Cubic Na3PSe3 from first principles

Na3PSe3 was modelled from Na3SbSe3 (P213) by replacing Sb by P.

How was it computed?
VASP relaxed the cell in PBE, with PBE PAW potentials (Na_pv, P, Se), a 450 eV cutoff, Gaussian smearing of 0.02 eV. A copy was also relaxed with the machine-learned potential PET-OMAD-S.

Computing times, on virtual CPUs of a shared server
Method | k-points | One run
PBE (VASP) | 3×3×3 | 4.4 min on 2 CPUs
PET-OMAD-S | n/a | under 1 s on 1 CPU
One run is the wall time to compute the 28-atom cell from scratch, at fixed geometry with those k-points, plus any analysis of its bands, orbitals and charges, which differs between methods.

The formation energy's elemental references include orthorhombic P. In PBE, the conduction edge lies off the points of symmetry and was only roughly located, which at times puts the electron mass 10% or more off.

Where are the atoms?
{"space_group": "P213 (No. 198)", "abc_angstrom": [8.961, 8.961, 8.961], "angles": [90, 90, 90], "sites": [["Na", "4a", 0.0885, 0.9115, 0.4115], ["Na", "4a", 0.3188, 0.3188, 0.3188], ["Na", "4a", 0.1867, 0.3133, 0.6867], ["Se", "12b", 0.0024, 0.7807, 0.1055], ["P", "4a", 0.0243, 0.0243, 0.0243]]}

What does the calculation predict?
Band gap (eV): PBE gives 2.11
Formation energy (eV/atom): PBE gives −0.789, PET-OMAD-S gives −0.763
Volume per atom (Å³): PBE gives 25.70, PET-OMAD-S gives 24.27
Bulk modulus (GPa): PET-OMAD-S gives 20
Harmonic-mean electron mass (m_e): PBE gives 4.843

In PBE the gap is indirect; the valence edge is mainly Se p; the conduction edge is mainly Se p and P p.

What is known of its stability?
At 0 K, PET-OMAD-S finds no imaginary vibration at the zone centre.